Relaxed structures: MgCdZn6O8

One point defect at a time was put into MgCdZn6O8: O vacancy (site 4 of 4); Zn vacancy (site 1 of 2); Mg-on-Zn antisite (site 1 of 2). The perfect cell has 32 atoms. Its lattice was held, and the atoms relaxed.

MgCdZn6O8 (P3m1), relaxed in r2SCAN:
{"group": "P3m1", "cell": {"a": 6.574, "c": 5.26}, "sites": [["Cd", "1a", 0, 0, 0.0017], ["Mg", "1c", "2/3", "1/3", 0.4989], ["O", "1a", 0, 0, 0.4216], ["O", "1c", "2/3", "1/3", 0.8781], ["O", "3d", 0.1793, 0.3586, 0.8718], ["O", "3d", 0.5018, 0.0035, 0.3775], ["Zn", "3d", 0.1714, 0.3428, 0.498], ["Zn", "3d", 0.5007, 0.0015, 0.0002]]}

MgCdZn6O8 (P3m1), relaxed in PBEsol:
{"group": "P3m1", "cell": {"a": 6.562, "c": 5.264}, "sites": [["Cd", "1a", 0, 0, 0.0023], ["Mg", "1b", "1/3", "2/3", 0.4996], ["O", "1a", 0, 0, 0.4201], ["O", "1b", "1/3", "2/3", 0.8795], ["O", "3d", 0.0026, 0.5013, 0.377], ["O", "3d", 0.3581, 0.179, 0.8712], ["Zn", "3d", 0.0013, 0.5007, 0.0009], ["Zn", "3d", 0.3426, 0.1713, 0.4979]]}

A neutral O vacancy (site 4 of 4) in MgCdZn6O8 (P3m1), 32-atom cell, relaxed in r2SCAN:
{"group": "P3m1", "cell": {"a": 6.574, "c": 10.52}, "sites": [["Cd", "1b", "1/3", "2/3", 0.0474], ["Cd", "1b", "1/3", "2/3", 0.5012], ["Mg", "1a", 0, 0, 0.249], ["Mg", "1a", 0, 0, 0.7461], ["O", "1a", 0, 0, 0.4391], ["O", "1a", 0, 0, 0.936], ["O", "1b", "1/3", "2/3", 0.7066], ["O", "3d", 0.33, 0.165, 0.1874], ["O", "3d", 0.3334, 0.1667, 0.6877], ["O", "3d", 0.5047, 0.0094, 0.9407], ["O", "3d", 0.5112, 0.0225, 0.4286], ["Zn", "3d", 0.3321, 0.1661, 0.9962], ["Zn", "3d", 0.3346, 0.1673, 0.4986], ["Zn", "3d", 0.5019, 0.0039, 0.2425], ["Zn", "3d", 0.5022, 0.0044, 0.754]]}

A neutral O vacancy (site 4 of 4) in MgCdZn6O8 (P3m1), 32-atom cell, relaxed in PBEsol:
{"group": "P3m1", "cell": {"a": 6.562, "c": 10.529}, "sites": [["Cd", "1b", "1/3", "2/3", 0.0475], ["Cd", "1b", "1/3", "2/3", 0.5011], ["Mg", "1a", 0, 0, 0.2494], ["Mg", "1a", 0, 0, 0.7463], ["O", "1a", 0, 0, 0.4399], ["O", "1a", 0, 0, 0.9365], ["O", "1b", "1/3", "2/3", 0.7059], ["O", "3d", 0.3307, 0.1654, 0.1871], ["O", "3d", 0.3345, 0.1673, 0.6875], ["O", "3d", 0.5042, 0.0084, 0.9407], ["O", "3d", 0.511, 0.022, 0.4282], ["Zn", "3d", 0.3323, 0.1661, 0.9966], ["Zn", "3d", 0.3348, 0.1674, 0.4988], ["Zn", "3d", 0.5015, 0.0031, 0.2423], ["Zn", "3d", 0.5022, 0.0045, 0.754]]}

A neutral Zn vacancy (site 1 of 2) in MgCdZn6O8 (P3m1), 32-atom cell, spin-polarized, relaxed in r2SCAN:
31
Lattice="6.5739 0 0 -3.2869 5.6931 0 0 0 10.5199" pbc="T T T"
Cd 3.197 5.641 0.17
O 3.145 0.16 1.885
O 1.711 2.644 1.885
O -1.599 2.872 1.985
O 0.194 0.112 2.303
Zn 0.069 2.035 2.631
Zn -1.49 4.735 2.631
Mg 3.37 1.945 2.666
O 0 2.064 4.595
O -1.5 4.662 4.595
O 3.298 1.904 4.657
O 1.476 4.647 4.738
Cd 3.254 5.674 5.106
Zn 3.288 0.011 5.276
Zn 1.653 2.842 5.276
Zn -1.635 2.852 5.301
O 3.252 0.014 7.267
O 1.639 2.809 7.267
O 4.914 2.837 7.266
O 3.262 5.679 7.38
Zn 1.593 4.715 7.827
Zn -0.014 1.898 7.883
Mg 3.282 1.895 7.874
Zn -1.65 4.732 7.883
O 3.299 1.904 9.849
O 1.489 4.655 9.814
O -0.018 1.971 9.853
O -1.589 4.692 9.853
Zn 3.259 0.005 10.484
Zn 1.634 2.82 10.484
Zn 4.925 2.844 10.5

A neutral Zn vacancy (site 1 of 2) in MgCdZn6O8 (P3m1), 32-atom cell, spin-polarized, relaxed in PBEsol:
31
Lattice="6.5618 0 0 -3.2809 5.6827 0 0 0 10.5288" pbc="T T T"
Cd 3.189 5.63 0.198
O 3.167 0.142 1.886
O 1.707 2.672 1.886
O -1.588 2.872 1.984
O 0.179 0.103 2.309
Zn 0.084 2.027 2.614
Zn -1.483 4.742 2.614
Mg 3.355 1.937 2.654
O 0 2.06 4.588
O -1.497 4.653 4.588
O 3.288 1.898 4.666
O 1.477 4.641 4.781
Cd 3.25 5.665 5.09
Zn 3.276 0.01 5.286
Zn -1.633 2.845 5.299
Zn 1.647 2.832 5.286
O 3.239 0.007 7.275
O 1.626 2.801 7.275
O 4.908 2.834 7.264
O 3.255 5.668 7.365
Zn 1.589 4.706 7.829
Zn -0.018 1.889 7.892
Mg 3.274 1.89 7.888
Zn -1.654 4.723 7.892
O 1.494 4.651 9.812
O 3.293 1.901 9.868
O -0.018 1.961 9.857
O -1.591 4.686 9.857
Zn 3.258 0.001 10.512
Zn 1.63 2.821 10.512
Zn 4.918 2.839 10.518

A neutral Mg-on-Zn antisite (site 1 of 2) in MgCdZn6O8 (P3m1), 32-atom cell, relaxed in r2SCAN:
32
Lattice="6.5739 0 0 -3.2869 5.6931 0 0 0 10.5199" pbc="T T T"
Zn 3.285 0.013 0.008
Zn 1.654 2.838 0.008
Zn 4.924 2.843 0.007
O 3.29 0.015 1.991
O 1.658 2.842 1.991
O 4.909 2.834 1.991
O 3.273 5.685 2.204
Zn 0.004 1.938 2.613
Mg 3.275 1.891 2.619
Zn -1.607 4.728 2.613
Mg 1.596 4.717 2.62
O 3.284 1.896 4.617
O 0.001 2.036 4.583
O -1.523 4.676 4.583
O 1.521 4.674 4.575
Zn 3.291 0.004 5.262
Zn 1.649 2.848 5.262
Zn 4.922 2.842 5.25
Cd 3.283 5.691 5.284
O 3.29 0.02 7.247
O 1.662 2.84 7.247
O 4.913 2.837 7.238
O 0.001 0 7.49
Mg 3.289 1.899 7.882
Zn 0 1.956 7.877
Zn -1.593 4.715 7.877
Zn 1.596 4.717 7.892
O 0.002 2.05 9.843
O -1.511 4.67 9.843
O 3.289 1.899 9.877
O 1.523 4.675 9.861
Cd 0.015 0.008 10.514

A neutral Mg-on-Zn antisite (site 1 of 2) in MgCdZn6O8 (P3m1), 32-atom cell, relaxed in PBEsol:
32
Lattice="6.5618 0 0 -3.2809 5.6827 0 0 0 10.5288" pbc="T T T"
Zn 3.277 0.013 0.011
Zn 1.65 2.832 0.011
Zn 4.916 2.838 0.011
O 3.28 0.012 1.988
O 1.651 2.834 1.988
O 4.905 2.832 1.99
O 3.272 5.677 2.197
Zn 0.005 1.933 2.614
Mg 3.269 1.887 2.624
Zn -1.604 4.72 2.614
Mg 1.593 4.708 2.622
O 3.278 1.893 4.628
O 0.002 2.031 4.584
O -1.521 4.669 4.584
O 1.522 4.667 4.583
Zn 3.285 0.004 5.271
Zn 1.646 2.843 5.271
Zn 4.914 2.837 5.258
Cd 3.279 5.682 5.291
O 4.909 2.834 7.241
O 3.283 0.015 7.252
O 1.654 2.836 7.252
O 0 0 7.488
Mg 3.283 1.895 7.893
Zn -0.001 1.951 7.883
Zn -1.591 4.706 7.883
Zn 1.593 4.708 7.898
O 0.001 2.043 9.847
O -1.511 4.662 9.847
O 3.284 1.896 9.892
O 1.522 4.667 9.867
Cd 0.014 0.008 10.526
